Relaxed structures: RuCo2Si6

Hydrostatic pressure was applied to RuCo2Si6. The atoms and the lattice relaxed at each pressure.

RuCo2Si6 (Immm), unstable to distortion according to a learned potential, relaxed in r2SCAN:
{"group": "Immm", "cell": {"a": 3.778, "b": 5.616, "c": 11.257}, "sites": [["Co", "4i", 0, 0, 0.3288], ["Ru", "2a", 0, 0, 0], ["Si", "4h", 0, 0.2266, 0.5], ["Si", "8l", 0, 0.2653, 0.1717]]}

RuCo2Si6 (Immm), at 2.5 GPa, relaxed in PBEsol:
{"group": "Immm", "cell": {"a": 3.762, "b": 5.575, "c": 11.216}, "sites": [["Co", "4i", 0, 0, 0.3289], ["Ru", "2a", 0, 0, 0], ["Si", "4h", 0, 0.2275, 0.5], ["Si", "8l", 0, 0.2644, 0.1716]]}

RuCo2Si6 (Immm), at 5 GPa, relaxed in PBEsol:
{"group": "Immm", "cell": {"a": 3.746, "b": 5.558, "c": 11.168}, "sites": [["Co", "4i", 0, 0, 0.3289], ["Ru", "2a", 0, 0, 0], ["Si", "4h", 0, 0.2276, 0.5], ["Si", "8l", 0, 0.2644, 0.1715]]}

RuCo2Si6 (Immm), at 7.5 GPa, relaxed in PBEsol:
{"group": "Immm", "cell": {"a": 3.731, "b": 5.545, "c": 11.105}, "sites": [["Co", "4i", 0, 0, 0.3287], ["Ru", "2a", 0, 0, 0], ["Si", "4h", 0, 0.2273, 0.5], ["Si", "8l", 0, 0.2649, 0.1716]]}

RuCo2Si6 (Immm), at 10 GPa, relaxed in PBEsol:
{"group": "Immm", "cell": {"a": 3.717, "b": 5.536, "c": 11.045}, "sites": [["Co", "4i", 0, 0, 0.3285], ["Ru", "2a", 0, 0, 0], ["Si", "4h", 0, 0.2273, 0.5], ["Si", "8l", 0, 0.2654, 0.1716]]}

RuCo2Si6 (Immm), at 10 GPa, relaxed in r2SCAN:
{"group": "Immm", "cell": {"a": 3.719, "b": 5.579, "c": 10.989}, "sites": [["Co", "4i", 0, 0, 0.328], ["Ru", "2a", 0, 0, 0], ["Si", "4h", 0, 0.2266, 0.5], ["Si", "8l", 0, 0.2676, 0.1716]]}
